Relaxed structures: V2NAs

Films of V2NAs with (11-20) faces were cut to different thicknesses. Each has the bulk's composition, and bare surfaces. Indices refer to the conventional cell of the ordered crystal (P63/mmc). The in-plane lattice was held at the bulk's, and all atoms relaxed.

V2NAs (P63/mmc), relaxed in PBEsol:
{"group": "P6_3/mmc", "cell": {"a": 3.034, "c": 11.406}, "sites": [["As", "2c", "1/3", "2/3", 0.25], ["N", "2a", 0, 0, 0], ["V", "4f", "1/3", "2/3", 0.5877]]}

The (11-20) surface of V2NAs (P63/mmc), 4.6 Å film, relaxed in r2SCAN:
24
Lattice="11.3222 0 0 0 5.3337 0 0 0 16.0337" pbc="T T F"
As 8.492 0.575 6.149
As 2.831 4.758 6.149
N 0 2.667 6.61
N 5.661 2.667 6.61
V 1.002 1.114 6.775
V 4.659 1.114 6.775
V 6.663 4.22 6.775
V 10.32 4.22 6.775
N 0 0 8.017
N 5.661 0 8.017
V 6.888 1.659 8.017
V 10.095 1.659 8.017
As 2.831 1.886 8.017
As 8.492 3.447 8.017
V 1.227 3.674 8.017
V 4.434 3.674 8.017
V 1.002 1.114 9.259
V 4.659 1.114 9.259
V 6.663 4.22 9.259
V 10.32 4.22 9.259
N 0 2.667 9.424
N 5.661 2.667 9.424
As 8.492 0.575 9.885
As 2.831 4.758 9.885

The (11-20) surface of V2NAs (P63/mmc), 4.6 Å film, relaxed in PBEsol:
24
Lattice="11.4058 0 0 0 5.2545 0 0 0 16.0337" pbc="T T F"
As 8.554 0.601 6.241
As 2.851 4.653 6.241
N 0 2.627 6.612
N 5.703 2.627 6.612
V 0.989 1.066 6.759
V 4.714 1.066 6.759
V 6.692 4.188 6.759
V 10.416 4.188 6.759
N 0 0 8.017
N 5.703 0 8.017
V 6.927 1.651 8.017
V 10.182 1.651 8.017
As 2.851 1.798 8.017
As 8.554 3.456 8.017
V 1.224 3.604 8.017
V 4.479 3.604 8.017
V 0.989 1.066 9.274
V 4.714 1.066 9.274
V 6.692 4.188 9.274
V 10.416 4.188 9.274
N 0 2.627 9.422
N 5.703 2.627 9.422
As 8.554 0.601 9.793
As 2.851 4.653 9.793

The (11-20) surface of V2NAs (P63/mmc), 6.1 Å film, relaxed in r2SCAN:
32
Lattice="11.3222 0 0 0 5.3337 0 0 0 17.5505" pbc="T T F"
As 8.492 0.536 6.049
As 2.831 4.798 6.049
N 0 2.667 6.502
N 5.661 2.667 6.502
V 0.921 0.997 6.679
V 4.74 0.997 6.679
V 6.582 4.336 6.679
V 10.401 4.336 6.679
As 2.831 1.768 7.984
V 6.732 1.809 8.018
V 10.251 1.809 8.018
V 1.071 3.525 8.018
V 4.59 3.525 8.018
As 8.492 3.566 7.984
N 0 0 8.055
N 5.661 0 8.055
V 1.071 0.858 9.533
V 4.59 0.858 9.533
N 0 2.667 9.496
N 5.661 2.667 9.496
V 6.732 4.475 9.533
V 10.251 4.475 9.533
As 8.492 0.899 9.566
As 2.831 4.435 9.566
V 6.582 1.669 10.872
V 10.401 1.669 10.872
V 0.921 3.664 10.872
V 4.74 3.664 10.872
N 0 0 11.048
N 5.661 0 11.048
As 2.831 2.131 11.501
As 8.492 3.202 11.501

The (11-20) surface of V2NAs (P63/mmc), 6.1 Å film, relaxed in PBEsol:
32
Lattice="11.4058 0 0 0 5.2545 0 0 0 17.5505" pbc="T T F"
As 8.554 0.581 6.2
As 2.851 4.674 6.2
N 0 2.627 6.547
N 5.703 2.627 6.547
V 0.938 0.979 6.715
V 4.765 0.979 6.715
V 6.641 4.275 6.715
V 10.468 4.275 6.715
As 2.851 1.74 7.98
V 6.795 1.764 8.033
V 10.314 1.764 8.033
V 1.092 3.491 8.033
V 4.611 3.491 8.033
As 8.554 3.514 7.98
N 0 0 8.068
N 5.703 0 8.068
V 1.092 0.863 9.518
V 4.611 0.863 9.518
N 0 2.627 9.483
N 5.703 2.627 9.483
V 6.795 4.391 9.518
V 10.314 4.391 9.518
As 8.554 0.887 9.571
As 2.851 4.368 9.571
V 6.641 1.648 10.835
V 10.468 1.648 10.835
V 0.938 3.607 10.835
V 4.765 3.607 10.835
N 0 0 11.004
N 5.703 0 11.004
As 2.851 2.046 11.35
As 8.554 3.208 11.35

The (11-20) surface of V2NAs (P63/mmc), 7.6 Å film, relaxed in r2SCAN:
40
Lattice="11.3222 0 0 0 5.3337 0 0 0 19.0673" pbc="T T F"
As 8.492 0.486 5.973
As 2.831 4.848 5.973
N 0 2.667 6.492
N 5.661 2.667 6.492
V 0.939 1.018 6.678
V 4.722 1.018 6.678
V 6.6 4.315 6.678
V 10.383 4.315 6.678
As 2.831 1.809 7.935
As 8.492 3.525 7.935
N 0 0 8.027
N 5.661 0 8.027
V 6.673 1.802 8.041
V 10.31 1.802 8.041
V 1.012 3.532 8.041
V 4.649 3.532 8.041
V 1.062 0.871 9.534
V 4.599 0.871 9.534
As 8.492 0.906 9.534
N 0 2.667 9.534
N 5.661 2.667 9.534
As 2.831 4.428 9.534
V 6.723 4.463 9.534
V 10.26 4.463 9.534
N 0 0 11.04
N 5.661 0 11.04
V 6.673 1.802 11.026
V 10.31 1.802 11.026
V 1.012 3.532 11.026
V 4.649 3.532 11.026
As 2.831 1.809 11.133
As 8.492 3.525 11.133
V 0.939 1.018 12.389
V 4.722 1.018 12.389
V 6.6 4.315 12.389
V 10.383 4.315 12.389
N 0 2.667 12.575
N 5.661 2.667 12.575
As 8.492 0.486 13.094
As 2.831 4.848 13.094

The (11-20) surface of V2NAs (P63/mmc), 7.6 Å film, relaxed in PBEsol:
40
Lattice="11.4058 0 0 0 5.2545 0 0 0 19.0673" pbc="T T F"
As 8.554 0.582 6.174
As 2.851 4.673 6.174
N 0 2.627 6.534
N 5.703 2.627 6.534
V 0.959 1.001 6.726
V 4.744 1.001 6.726
V 6.662 4.253 6.726
V 10.447 4.253 6.726
As 2.851 1.783 7.963
As 8.554 3.472 7.963
N 0 0 8.052
N 5.703 0 8.052
V 6.735 1.76 8.058
V 10.374 1.76 8.058
V 1.032 3.494 8.058
V 4.671 3.494 8.058
V 1.054 0.867 9.534
V 4.649 0.867 9.534
As 8.554 0.881 9.534
N 0 2.627 9.534
N 5.703 2.627 9.534
As 2.851 4.373 9.534
V 6.756 4.388 9.534
V 10.352 4.388 9.534
N 0 0 11.016
N 5.703 0 11.016
V 6.735 1.76 11.01
V 10.374 1.76 11.01
V 1.032 3.494 11.01
V 4.671 3.494 11.01
As 2.851 1.783 11.104
As 8.554 3.472 11.104
V 0.959 1.001 12.341
V 4.744 1.001 12.341
V 6.662 4.253 12.341
V 10.447 4.253 12.341
N 0 2.627 12.533
N 5.703 2.627 12.533
As 8.554 0.582 12.893
As 2.851 4.673 12.893
